Mo3W3CoIr (R3)

This crystal was derived from Mo6RuIr (Pm-3) by replacing Ru by Co, then replacing 50% of the Mo by W in an ordered pattern.

How was it computed?
PBE: plane-wave DFT (VASP), gave the structure
PET-OMat-S: machine-learned potential, relaxed for itself
SCAN: meta-GGA DFT (VASP), at the PBE geometry

Computing times, on virtual CPUs of a shared server
Method | k-points | One run
PBE (VASP) | 8×8×8 | 3.3 min on 8 CPUs
SCAN (VASP) | 8×8×8 | 7.9 min on 16 CPUs
PET-OMat-S | n/a | under 1 s on 1 CPU
One run is the wall time to compute the 8-atom cell from scratch, at fixed geometry with those k-points, plus any analysis of its bands, orbitals and charges, which differs between methods.

The density of states is a broadened average over interpolated bands, and can be 20% or more from the value at the Fermi level itself. The spins were started parallel, and another order may lie lower.

Where are the atoms?
data_Mo3W3CoIr
_symmetry_space_group_name_H-M 'R3'
_symmetry_Int_Tables_number 146
_cell_length_a 7.015
_cell_length_b 7.015
_cell_length_c 8.588
_cell_angle_alpha 90
_cell_angle_beta 90
_cell_angle_gamma 120
loop_
_atom_site_label
_atom_site_fract_x
_atom_site_fract_y
_atom_site_fract_z
W1 0.2515 0.2501 0.2489
Mo1 0.4163 0.085 0.0839
Co1 0 0 0.0031
Ir1 0 0 0.4985

What does the calculation predict?
Formation energy (eV/atom): PBE gives 0.025, PET-OMat-S gives 0.025
Spin moment per atom (μB): PBE gives 0.20, SCAN gives 0.33
Volume per atom (Å³): PBE gives 15.25, PET-OMat-S gives 15.22
Bulk modulus (GPa): PET-OMat-S gives 267
Density of states within 0.4 eV of E_F (states/eV per atom): PBE gives 1.12, SCAN gives 0.94

It has no band gap in PBE, and the states at the Fermi level are mainly Mo d, W d and Co d.

What is known of its stability?
At 0 K, PET-OMat-S finds no imaginary vibration in a supercell of 64 atoms. In PBE it is unstable against its elements.